Relaxed structures from a DFT study of Br on O's site in HfO2 (Pca21)

They can include metastable forms and reference structures, such as a clean host or a free molecule. Learned potentials proposed many of the starting structures, and made any amorphous part.

A periodic cell (BrHf32O63, charge -1), relaxed in r2SCAN:
96
Lattice="10.4923 0 0 5.2462 -10.0601 0 5.2462 0 -10.1175" pbc="T T T"
Hf 10.69 -8.903 -10.115
Hf 15.912 -8.851 -10.113
Hf 13.324 -6.169 -10.089
Hf 10.706 -3.837 -10.11
Hf 15.943 -3.794 -10.091
O 14.519 -9.852 -8.874
O 19.795 -9.872 -8.854
O 9.279 -4.829 -8.919
O 6.679 -0.186 -8.86
O 11.906 -0.18 -8.884
O 11.958 -5.171 -8.845
O 17.167 -5.212 -8.785
O 14.554 -4.806 -8.827
O 8.43 -7.321 -8.455
O 11.264 -2.82 -8.372
O 8.576 -2.158 -8.433
O 11.209 -7.932 -8.3
O 16.39 -7.904 -8.286
O 13.814 -7.19 -8.299
O 5.941 -2.844 -8.272
O 13.834 -2.134 -8.325
Hf 10.032 -6.377 -7.802
Hf 10.287 -1.199 -7.662
Hf 18.146 -8.963 -7.571
Hf 12.961 -8.878 -7.569
Hf 13.01 -3.778 -7.603
Hf 5.1 -1.148 -7.581
Hf 15.566 -6.194 -7.545
Hf 7.718 -3.772 -7.512
O 8.766 -5.186 -6.534
O 11.694 -0.252 -6.358
O 9.062 -9.928 -6.343
O 14.375 -9.903 -6.343
O 14.24 -4.872 -6.276
O 6.471 -0.178 -6.337
O 6.314 -5.203 -6.247
O 9.515 -2.443 -6.173
Br 11.438 -5.256 -6.101
O 9.676 -7.392 -5.913
O 17.601 -7.94 -5.802
O 4.49 -2.207 -5.823
O 12.477 -7.935 -5.715
O 15.049 -7.259 -5.728
O 7.105 -2.833 -5.737
O 12.326 -2.774 -5.693
Hf 10.685 -8.898 -5.077
Hf 7.979 -6.275 -5.068
Hf 15.914 -9.012 -5.04
Hf 5.4 -3.831 -5.024
Hf 8.159 -1.167 -5.034
Hf 13.298 -1.155 -5.04
Hf 13.445 -6.312 -4.863
Hf 10.507 -3.223 -4.62
O 9.322 -4.824 -3.85
O 9.332 -9.858 -3.798
O 6.707 -5.243 -3.757
O 6.665 -0.238 -3.789
O 11.998 -0.091 -3.761
O 14.41 -9.696 -3.748
O 14.642 -4.891 -3.744
O 12.035 -5.158 -3.602
O 8.7 -2.304 -3.356
O 11.245 -7.829 -3.315
O 8.65 -7.186 -3.264
O 3.394 -2.183 -3.277
O 5.993 -7.878 -3.229
O 5.996 -2.866 -3.225
O 13.88 -7.181 -3.074
O 11.307 -2.797 -2.841
Hf 10.381 -6.132 -2.552
Hf 10.345 -1.04 -2.581
Hf 12.9 -8.896 -2.515
Hf 7.767 -8.827 -2.504
Hf 7.726 -3.897 -2.539
Hf 5.12 -1.167 -2.543
Hf 5.162 -6.221 -2.449
Hf 13.042 -3.834 -2.431
O 9.135 -9.846 -1.281
O 14.345 -9.821 -1.26
O 3.889 -4.851 -1.253
O 9.124 -4.81 -1.27
O 1.265 -0.156 -1.27
O 6.482 -0.168 -1.27
O 6.514 -5.202 -1.232
O 11.708 -5.204 -1.181
O 7.204 -2.826 -0.763
O 4.571 -2.166 -0.757
O 12.376 -7.856 -0.746
O 7.183 -7.846 -0.71
O 9.796 -7.179 -0.738
O 9.807 -2.116 -0.693
O 4.591 -7.154 -0.588
O 2.001 -2.895 -0.587
Hf 13.219 -6.153 -0.041
Hf 8.075 -1.158 -0.019
Hf 2.811 -1.144 -0.032

A periodic cell (BrHf32O63, charge -3), relaxed in r2SCAN:
96
Lattice="10.4923 0 0 5.2462 -10.0601 0 5.2462 0 -10.1175" pbc="T T T"
Hf 10.737 -8.892 -10.107
Hf 15.903 -8.887 -10.105
Hf 8.077 -1.191 -10.103
O 11.886 -5.18 -8.953
O 9.187 -4.811 -8.958
O 14.484 -4.827 -8.995
O 19.782 -9.848 -8.865
O 17.116 -5.226 -8.922
O 6.68 -0.196 -8.857
O 11.892 -0.192 -8.883
O 14.536 -9.899 -8.842
O 13.781 -7.19 -8.426
O 13.845 -2.097 -8.366
O 11.183 -7.972 -8.26
O 16.35 -7.935 -8.258
O 8.371 -7.217 -8.315
O 5.946 -2.849 -8.344
O 11.21 -2.844 -8.314
O 8.575 -2.193 -8.297
Hf 10.072 -6.347 -7.878
Hf 13.047 -3.759 -7.724
Hf 12.993 -8.872 -7.57
Hf 15.482 -6.171 -7.615
Hf 7.688 -3.898 -7.634
Hf 10.334 -1.155 -7.557
Hf 5.091 -1.149 -7.603
Hf 18.057 -8.925 -7.506
O 14.587 -4.522 -6.573
O 6.511 -5.291 -6.373
O 9.117 -4.891 -6.438
O 6.464 -0.291 -6.355
O 11.806 -0.347 -6.384
O 9.083 -9.866 -6.342
O 14.32 -9.909 -6.306
Br 11.931 -5.608 -6.309
O 14.814 -7.16 -5.99
O 9.682 -7.306 -5.903
O 12.398 -8.117 -5.789
O 7.181 -2.907 -5.789
O 12.426 -2.906 -5.781
O 9.777 -2.18 -5.784
O 17.51 -7.905 -5.683
O 4.566 -2.098 -5.736
Hf 10.673 -8.934 -5.125
Hf 8.04 -6.226 -5.139
Hf 5.395 -3.895 -5.127
Hf 8.025 -1.179 -5.063
Hf 13.272 -1.157 -5.074
Hf 10.648 -3.738 -4.962
Hf 15.655 -8.567 -4.727
Hf 13.386 -6.707 -4.468
O 6.658 -5.242 -3.855
O 9.261 -4.86 -3.884
O 14.488 -4.847 -3.858
O 9.302 -9.862 -3.793
O 6.634 -0.22 -3.819
O 11.925 -0.176 -3.776
O 14.536 -10.01 -3.732
O 11.867 -5.159 -3.7
O 11.328 -7.78 -3.388
O 8.588 -7.217 -3.285
O 8.614 -2.234 -3.275
O 5.943 -2.88 -3.239
O 11.222 -2.823 -3.241
O 3.331 -2.158 -3.234
O 5.927 -8.009 -2.859
Hf 10.333 -6.171 -2.589
Hf 7.683 -3.875 -2.586
Hf 13.011 -3.876 -2.556
Hf 5.101 -1.175 -2.554
Hf 7.748 -8.922 -2.519
Hf 13.029 -8.868 -2.536
Hf 5.061 -6.19 -2.507
Hf 10.383 -1.149 -2.505
O 13.605 -6.856 -2.333
O 9.131 -4.812 -1.367
O 9.123 -9.875 -1.263
O 6.544 -5.207 -1.32
O 11.714 -5.201 -1.276
O 3.948 -4.708 -1.298
O 6.486 -0.212 -1.301
O 14.422 -9.806 -1.249
O 1.292 -0.241 -1.244
O 9.829 -7.192 -0.796
O 7.254 -7.943 -0.65
O 1.948 -2.864 -0.724
O 7.203 -2.839 -0.727
O 4.582 -2.129 -0.698
O 9.802 -2.139 -0.721
O 12.394 -8.009 -0.562
O 4.683 -7.056 -0.334
Hf 13.253 -6.232 -0.173
Hf 8.049 -6.184 -0.082
Hf 5.452 -3.845 -0.032
Hf 10.693 -3.845 -0.038
Hf 8.058 -1.097 -0.042

A periodic cell (BrHf32O63, charge -2, atomic moments summing to 0.8 μB), relaxed in r2SCAN:
96
Lattice="10.4923 0 0 5.2462 -10.0601 0 5.2462 0 -10.1175" pbc="T T T"
Hf 10.733 -8.896 -10.096
Hf 15.891 -8.884 -10.094
Hf 8.071 -1.19 -10.108
O 11.892 -5.173 -8.954
O 9.187 -4.811 -8.958
O 14.491 -4.829 -8.99
O 19.781 -9.847 -8.861
O 17.116 -5.227 -8.919
O 6.68 -0.193 -8.859
O 11.889 -0.196 -8.882
O 14.527 -9.895 -8.836
O 13.789 -7.192 -8.403
O 13.847 -2.096 -8.367
O 11.196 -7.969 -8.251
O 8.373 -7.218 -8.32
O 5.951 -2.847 -8.347
O 11.213 -2.843 -8.316
O 8.577 -2.189 -8.3
O 16.349 -7.935 -8.248
Hf 10.071 -6.348 -7.88
Hf 13.053 -3.76 -7.726
Hf 12.993 -8.882 -7.571
Hf 15.498 -6.159 -7.616
Hf 7.692 -3.894 -7.635
Hf 5.093 -1.153 -7.6
Hf 10.335 -1.161 -7.563
Hf 18.068 -8.929 -7.518
O 14.585 -4.531 -6.566
O 6.522 -5.287 -6.371
O 9.127 -4.886 -6.434
O 6.466 -0.277 -6.354
O 11.777 -0.314 -6.368
O 9.076 -9.872 -6.341
O 14.334 -9.894 -6.297
Br 11.934 -5.609 -6.317
O 9.693 -7.305 -5.905
O 14.862 -7.132 -5.933
O 7.178 -2.905 -5.788
O 12.421 -2.9 -5.792
O 9.773 -2.172 -5.782
O 12.43 -8.124 -5.746
O 17.53 -7.907 -5.684
O 4.567 -2.101 -5.739
Hf 10.664 -8.936 -5.12
Hf 8.053 -6.222 -5.136
Hf 5.399 -3.899 -5.128
Hf 8.019 -1.182 -5.059
Hf 13.271 -1.164 -5.078
Hf 10.643 -3.737 -4.971
Hf 15.698 -8.636 -4.812
Hf 13.355 -6.712 -4.465
O 9.261 -4.855 -3.878
O 14.498 -4.905 -3.862
O 9.3 -9.865 -3.792
O 6.652 -5.257 -3.85
O 6.632 -0.214 -3.812
O 11.919 -0.173 -3.783
O 14.522 -9.987 -3.74
O 11.873 -5.166 -3.705
O 11.341 -7.771 -3.391
O 8.603 -7.221 -3.288
O 8.605 -2.224 -3.272
O 5.937 -2.887 -3.244
O 11.218 -2.821 -3.246
O 3.333 -2.17 -3.248
O 5.934 -7.979 -2.948
Hf 10.325 -6.168 -2.578
Hf 7.679 -3.873 -2.585
Hf 13.002 -3.873 -2.554
Hf 5.095 -1.182 -2.553
Hf 7.745 -8.916 -2.526
Hf 13.001 -8.89 -2.496
Hf 5.078 -6.191 -2.484
Hf 10.373 -1.149 -2.511
O 13.619 -6.883 -2.336
O 9.118 -4.817 -1.36
O 9.115 -9.872 -1.262
O 6.525 -5.206 -1.317
O 11.711 -5.201 -1.276
O 3.941 -4.714 -1.302
O 1.277 -0.228 -1.253
O 6.488 -0.199 -1.305
O 14.412 -9.803 -1.248
O 9.823 -7.192 -0.786
O 7.234 -7.928 -0.673
O 1.946 -2.862 -0.734
O 7.198 -2.838 -0.732
O 4.58 -2.124 -0.702
O 9.801 -2.137 -0.726
O 12.386 -8.006 -0.564
O 4.685 -7.056 -0.337
Hf 13.25 -6.227 -0.17
Hf 8.046 -6.186 -0.068
Hf 5.446 -3.839 -0.026
Hf 10.691 -3.842 -0.037
Hf 8.058 -1.109 -0.036

A periodic cell (BrHf32O63, atomic moments summing to 0.7 μB), relaxed in r2SCAN:
96
Lattice="10.4923 0 0 5.2462 -10.0601 0 5.2462 0 -10.1175" pbc="T T T"
Hf 10.694 -8.897 -10.109
Hf 15.906 -8.858 -10.111
Hf 13.312 -6.166 -10.101
Hf 10.71 -3.84 -10.098
Hf 8.066 -1.158 -10.107
O 14.517 -9.855 -8.865
O 19.787 -9.862 -8.862
O 11.947 -5.164 -8.857
O 9.244 -4.828 -8.93
O 11.9 -0.178 -8.87
O 17.133 -5.239 -8.815
O 14.538 -4.797 -8.84
O 6.675 -0.183 -8.843
O 8.417 -7.308 -8.449
O 11.25 -2.818 -8.352
O 11.197 -7.918 -8.304
O 16.381 -7.907 -8.284
O 13.803 -7.181 -8.305
O 5.912 -2.849 -8.297
O 8.577 -2.164 -8.346
O 13.818 -2.118 -8.322
Hf 10.021 -6.367 -7.808
Hf 18.139 -8.954 -7.564
Hf 12.957 -8.858 -7.571
Hf 15.552 -6.19 -7.568
Hf 7.666 -3.833 -7.591
Hf 13.013 -3.769 -7.608
Hf 5.086 -1.151 -7.593
Hf 10.296 -1.181 -7.63
O 8.792 -5.116 -6.516
O 9.058 -9.921 -6.343
O 14.333 -9.869 -6.336
O 6.324 -5.204 -6.275
O 14.248 -4.862 -6.28
O 6.451 -0.181 -6.323
O 11.673 -0.219 -6.323
Br 11.436 -5.252 -6.118
O 9.643 -2.235 -5.984
O 9.672 -7.37 -5.924
O 17.608 -7.915 -5.799
O 7.129 -2.843 -5.794
O 4.508 -2.205 -5.825
O 12.467 -7.927 -5.71
O 15.05 -7.234 -5.74
O 12.343 -2.778 -5.67
Hf 10.669 -8.874 -5.074
Hf 7.998 -6.251 -5.07
Hf 8.031 -1.15 -5.105
Hf 15.921 -8.931 -5.046
Hf 5.405 -3.84 -5.042
Hf 13.314 -1.159 -5.038
Hf 13.445 -6.3 -4.864
Hf 10.541 -3.308 -4.569
O 9.332 -9.864 -3.792
O 14.476 -9.827 -3.802
O 6.718 -5.231 -3.765
O 9.328 -4.857 -3.841
O 6.672 -0.232 -3.783
O 11.966 -0.138 -3.77
O 14.656 -4.898 -3.747
O 12.04 -5.147 -3.614
O 8.764 -2.315 -3.431
O 11.253 -7.838 -3.312
O 8.648 -7.208 -3.269
O 6.025 -2.842 -3.258
O 3.398 -2.188 -3.268
O 5.993 -7.892 -3.241
O 13.903 -7.218 -3.104
O 11.304 -2.835 -2.789
Hf 7.762 -8.851 -2.509
Hf 12.923 -8.911 -2.53
Hf 5.176 -6.225 -2.451
Hf 10.378 -6.164 -2.538
Hf 7.73 -3.876 -2.547
Hf 5.113 -1.173 -2.527
Hf 10.358 -1.061 -2.507
Hf 13.064 -3.84 -2.42
O 9.127 -9.857 -1.269
O 14.348 -9.826 -1.273
O 3.902 -4.869 -1.258
O 9.122 -4.811 -1.279
O 6.483 -0.172 -1.268
O 6.517 -5.193 -1.245
O 11.718 -5.218 -1.197
O 1.275 -0.169 -1.247
O 12.38 -7.874 -0.766
O 7.198 -2.818 -0.777
O 7.177 -7.845 -0.726
O 9.797 -7.179 -0.729
O 4.567 -2.175 -0.743
O 9.792 -2.117 -0.689
O 4.585 -7.163 -0.6
O 2.014 -2.914 -0.552
Hf 13.218 -6.177 -0.063
Hf 10.683 -3.807 0
Hf 8.057 -1.146 -0.013

A periodic cell (BrHf32O63, charge -5), relaxed in r2SCAN:
96
Lattice="10.4923 0 0 5.2462 -10.0601 0 5.2462 0 -10.1175" pbc="T T T"
Hf 10.765 -8.88 -10.093
Hf 15.879 -8.854 -10.102
Hf 10.672 -3.864 -10.097
O 9.173 -4.811 -8.953
O 14.47 -4.819 -8.988
O 14.504 -9.879 -8.863
O 19.778 -9.861 -8.86
O 17.11 -5.258 -8.893
O 11.88 -5.207 -8.912
O 6.674 -0.201 -8.863
O 11.864 -0.175 -8.918
O 8.367 -7.261 -8.366
O 13.766 -7.178 -8.442
O 5.916 -2.887 -8.302
O 11.182 -2.868 -8.285
O 8.556 -2.187 -8.332
O 13.805 -2.107 -8.307
O 11.179 -7.98 -8.223
O 16.335 -7.928 -8.25
Hf 10.04 -6.361 -7.864
Hf 13.011 -3.764 -7.68
Hf 12.985 -8.847 -7.576
Hf 15.461 -6.17 -7.598
Hf 7.675 -3.897 -7.642
Hf 5.056 -1.174 -7.617
Hf 10.34 -1.152 -7.619
Hf 18.055 -8.947 -7.527
O 8.941 -5.028 -6.509
O 14.519 -4.553 -6.53
O 6.463 -0.28 -6.38
O 11.793 -0.349 -6.419
O 9.073 -9.886 -6.349
O 14.32 -9.905 -6.33
O 6.423 -5.292 -6.335
Br 11.752 -5.494 -6.191
O 14.79 -7.203 -6.007
O 9.648 -7.368 -5.928
O 9.773 -2.208 -5.95
O 12.39 -8.073 -5.809
O 7.159 -2.896 -5.839
O 17.487 -7.911 -5.697
O 12.4 -2.866 -5.682
O 4.572 -2.106 -5.73
Hf 10.678 -8.936 -5.156
Hf 8.054 -1.197 -5.152
Hf 8.013 -6.23 -5.096
Hf 5.405 -3.894 -5.117
Hf 13.26 -1.138 -5.068
Hf 15.661 -8.595 -4.724
Hf 10.58 -3.552 -4.715
Hf 13.4 -6.698 -4.471
O 9.434 -5.067 -4.005
O 6.658 -0.25 -3.856
O 9.329 -9.838 -3.8
O 6.723 -5.161 -3.822
O 14.536 -4.83 -3.833
O 11.936 -0.126 -3.837
O 8.925 -2.572 -3.68
O 9.252 -0.011 -3.75
O 11.953 -5.108 -3.631
O 11.366 -7.779 -3.415
O 8.587 -7.252 -3.248
O 5.995 -2.811 -3.231
O 3.367 -2.129 -3.22
O 11.305 -2.774 -3.027
O 5.923 -8 -2.867
Hf 13.051 -8.933 -2.559
Hf 10.38 -6.189 -2.596
Hf 5.109 -1.122 -2.555
Hf 7.721 -8.949 -2.534
Hf 5.112 -6.166 -2.514
Hf 13.062 -3.843 -2.505
Hf 7.683 -3.618 -2.404
Hf 10.162 -1.196 -2.366
O 13.673 -6.893 -2.336
O 9.171 -4.758 -1.404
O 9.105 -9.86 -1.27
O 6.569 -5.166 -1.302
O 3.982 -4.723 -1.29
O 1.284 -0.263 -1.257
O 6.413 -0.127 -1.296
O 14.509 -9.618 -1.199
O 11.748 -5.228 -1.25
O 9.818 -7.153 -0.78
O 7.256 -7.924 -0.655
O 4.597 -2.127 -0.706
O 12.367 -7.985 -0.583
O 2.002 -2.917 -0.629
O 7.178 -2.885 -0.548
O 9.869 -2.137 -0.546
O 4.732 -7.01 -0.29
Hf 13.28 -6.263 -0.182
Hf 8.048 -6.153 -0.104
Hf 8.076 -1.077 -0.126
Hf 10.723 -3.885 -0.01
Hf 2.818 -1.181 -0.004

A periodic cell (BrHf32O63, charge -4, atomic moments summing to 0.7 μB), relaxed in r2SCAN:
96
Lattice="10.4923 0 0 5.2462 -10.0601 0 5.2462 0 -10.1175" pbc="T T T"
Hf 10.728 -8.893 -10.101
Hf 15.898 -8.873 -10.096
Hf 8.066 -1.192 -10.111
O 9.182 -4.791 -8.961
O 14.465 -4.836 -8.988
O 19.78 -9.844 -8.855
O 11.841 -5.179 -8.947
O 17.112 -5.22 -8.919
O 6.671 -0.196 -8.863
O 11.898 -0.15 -8.886
O 14.528 -9.894 -8.843
O 13.779 -7.204 -8.42
O 11.204 -2.751 -8.431
O 13.834 -2.101 -8.367
O 11.18 -7.969 -8.25
O 8.394 -7.199 -8.307
O 5.945 -2.85 -8.347
O 8.557 -2.186 -8.309
O 16.355 -7.915 -8.25
Hf 10.101 -6.307 -7.866
Hf 12.953 -3.745 -7.651
Hf 12.983 -8.887 -7.57
Hf 15.465 -6.151 -7.602
Hf 7.687 -3.894 -7.635
Hf 5.074 -1.164 -7.6
Hf 10.33 -1.143 -7.557
Hf 18.066 -8.908 -7.508
O 14.619 -4.496 -6.576
O 6.525 -5.302 -6.373
O 9.119 -4.911 -6.444
O 11.819 -0.352 -6.392
O 6.472 -0.313 -6.365
O 9.09 -9.857 -6.338
O 14.331 -9.901 -6.304
Br 12.026 -5.694 -6.307
O 14.819 -7.155 -5.972
O 9.699 -7.306 -5.885
O 12.42 -8.173 -5.759
O 7.185 -2.919 -5.788
O 12.485 -2.893 -5.761
O 9.767 -2.189 -5.816
O 17.515 -7.911 -5.677
O 4.582 -2.082 -5.723
Hf 10.679 -8.95 -5.122
Hf 8.048 -6.23 -5.137
Hf 5.396 -3.898 -5.127
Hf 10.69 -3.806 -5.078
Hf 8.044 -1.189 -5.068
Hf 13.277 -1.144 -5.065
Hf 15.661 -8.57 -4.718
Hf 13.388 -6.73 -4.435
O 6.648 -5.253 -3.857
O 9.25 -4.862 -3.895
O 14.481 -4.854 -3.856
O 9.309 -9.856 -3.783
O 6.64 -0.228 -3.817
O 11.933 -0.162 -3.774
O 14.546 -10.018 -3.727
O 11.862 -5.171 -3.705
O 11.332 -7.783 -3.378
O 8.586 -7.219 -3.279
O 11.237 -2.813 -3.289
O 8.606 -2.229 -3.273
O 5.941 -2.885 -3.242
O 3.337 -2.151 -3.231
O 5.929 -8 -2.853
Hf 10.326 -6.162 -2.598
Hf 7.69 -3.881 -2.604
Hf 12.985 -3.864 -2.569
Hf 5.104 -1.178 -2.554
Hf 7.745 -8.919 -2.509
Hf 13.028 -8.882 -2.516
Hf 5.056 -6.184 -2.499
Hf 10.386 -1.187 -2.515
O 13.608 -6.869 -2.312
O 9.125 -4.813 -1.366
O 9.118 -9.868 -1.257
O 6.549 -5.209 -1.322
O 11.706 -5.202 -1.274
O 3.936 -4.704 -1.303
O 6.473 -0.205 -1.292
O 14.417 -9.809 -1.233
O 1.284 -0.241 -1.247
O 9.82 -7.185 -0.795
O 7.199 -2.835 -0.765
O 1.928 -2.861 -0.736
O 4.56 -2.127 -0.723
O 9.798 -2.148 -0.724
O 12.391 -8 -0.551
O 7.249 -7.942 -0.638
O 4.686 -7.049 -0.332
Hf 13.257 -6.223 -0.165
Hf 8.041 -6.176 -0.064
Hf 5.452 -3.83 -0.054
Hf 10.671 -3.857 -0.027
Hf 8.05 -1.116 -0.021

A periodic cell (BrHf32O63, charge -5), relaxed in r2SCAN:
96
Lattice="10.4923 0 0 5.2462 -10.0601 0 5.2462 0 -10.1175" pbc="T T T"
Hf 13.253 -6.275 -10.085
Hf 15.878 -3.878 -10.107
Hf 8.093 -1.193 -10.081
Hf 15.922 -8.861 -10.033
Hf 18.691 -6.143 -10.006
Hf 13.13 -1.314 -9.986
O 17.318 -9.989 -8.908
O 19.822 -9.779 -8.905
O 17.054 -5.198 -8.864
O 11.91 -4.923 -8.857
O 14.487 -4.854 -8.893
O 8.995 -4.316 -8.873
O 6.66 -0.171 -8.937
O 14.628 -9.956 -8.844
O 11.473 -2.387 -8.796
Br 11.225 -7.558 -8.511
O 16.461 -7.833 -8.253
O 13.89 -7.265 -8.324
O 5.919 -2.784 -8.314
O 8.506 -6.972 -8.166
O 13.875 -2.079 -8.214
O 8.501 -2.024 -8.1
Hf 18.256 -8.769 -7.595
Hf 15.531 -6.158 -7.615
Hf 10.182 -5.563 -7.611
Hf 5.132 -0.996 -7.572
Hf 12.986 -9.063 -7.458
Hf 7.537 -3.785 -7.548
Hf 12.818 -3.716 -7.509
Hf 10.333 -1.376 -7.438
O 11.778 -0.202 -6.383
O 14.449 -9.902 -6.256
O 9.108 -9.828 -6.319
O 11.847 -5.336 -6.282
O 6.431 -5.232 -6.33
O 14.346 -4.786 -6.349
O 8.944 -4.701 -6.206
O 6.618 -0.448 -6.201
O 15.066 -7.19 -5.777
O 4.554 -2.136 -5.752
O 12.519 -7.977 -5.722
O 7.178 -7.917 -5.734
O 9.798 -7.105 -5.731
O 7.147 -2.901 -5.657
O 12.429 -2.812 -5.689
O 9.82 -2.104 -5.567
Hf 10.731 -8.854 -5.174
Hf 15.927 -8.926 -5.093
Hf 8.065 -6.231 -5.053
Hf 13.313 -6.205 -5.094
Hf 10.693 -3.9 -5.137
Hf 5.391 -3.84 -5.066
Hf 13.332 -1.128 -5.069
Hf 8.051 -1.177 -4.968
O 11.895 -0.206 -3.857
O 9.297 -9.869 -3.813
O 14.539 -9.87 -3.754
O 6.625 -5.261 -3.814
O 11.924 -5.221 -3.793
O 9.289 -4.869 -3.782
O 14.511 -4.855 -3.816
O 6.664 -0.181 -3.71
O 5.948 -7.923 -3.29
O 11.2 -7.86 -3.255
O 13.806 -7.219 -3.295
O 3.306 -2.165 -3.252
O 8.563 -7.208 -3.239
O 5.901 -2.889 -3.245
O 11.191 -2.889 -3.212
O 8.539 -2.232 -3.206
Hf 7.719 -8.918 -2.587
Hf 5.051 -6.256 -2.575
Hf 7.679 -3.938 -2.561
Hf 10.252 -1.27 -2.555
Hf 12.909 -8.832 -2.459
Hf 10.333 -6.197 -2.521
Hf 12.921 -3.855 -2.516
Hf 5.067 -1.172 -2.522
O 1.217 -0.331 -1.376
O 14.214 -10.014 -1.294
O 9.041 -9.885 -1.268
O 6.456 -5.347 -1.281
O 11.668 -5.162 -1.292
O 3.855 -4.874 -1.325
O 9.04 -4.87 -1.271
O 6.364 -0.177 -1.212
O 7.161 -7.982 -0.853
O 4.455 -7.397 -0.924
O 7.137 -2.903 -0.894
O 4.474 -2.21 -0.791
O 12.398 -7.818 -0.704
O 9.762 -7.2 -0.719
O 1.919 -2.868 -0.677
O 9.743 -2.199 -0.682
Hf 5.326 -9.092 -0.285
Hf 5.401 -3.921 -0.071
